Relaxed structures: CdGeSe2

In a sheet of CdGeSe2, every Cd atom was replaced by Mg, Zn or Hg. Each began in the structure of CdGeSe2, and the atoms and the in-plane lattice relaxed within its symmetry.

A sheet of CdGeSe2, relaxed in PBEsol (VASP):
4
Lattice="4.0981 0 0 -2.049 3.549 0 0 0 17.9611" pbc="T T F"
Se 2.049 1.183 6.576
Ge 0 0 7.745
Cd 0 0 10.466
Se 2.049 1.183 11.332

A sheet of MgGeSe2, unstable to distortion according to a learned potential, relaxed in PBEsol (VASP):
4
Lattice="4.0547 0 0 -2.0274 3.5115 0 0 0 17.6121" pbc="T T F"
Se 2.027 1.17 6.389
Ge 0 0 7.61
Mg 0 0 10.467
Se 2.027 1.17 11.05

A sheet of ZnGeSe2, relaxed in PBEsol (VASP):
4
Lattice="3.8895 0 0 -1.9447 3.3684 0 0 0 17.6332" pbc="T T F"
Se 1.945 1.123 6.475
Ge 0 0 7.766
Zn 0 0 10.322
Se 1.945 1.123 10.995

A sheet of HgGeSe2, relaxed in PBEsol (VASP):
4
Lattice="4.1161 0 0 -2.058 3.5646 0 0 0 17.9284" pbc="T T F"
Se 2.058 1.188 6.627
Ge 0 0 7.772
Hg 0 0 10.419
Se 2.058 1.188 11.349

A sheet of ZnGeSe2, held on the lattice of CdGeSe2, relaxed in PBEsol (VASP):
4
Lattice="4.0966 0 0 -2.0483 3.5478 0 0 0 17.9611" pbc="T T F"
Se 2.048 1.183 6.73
Ge 0 0 7.905
Zn 0 0 10.497
Se 2.048 1.183 10.986
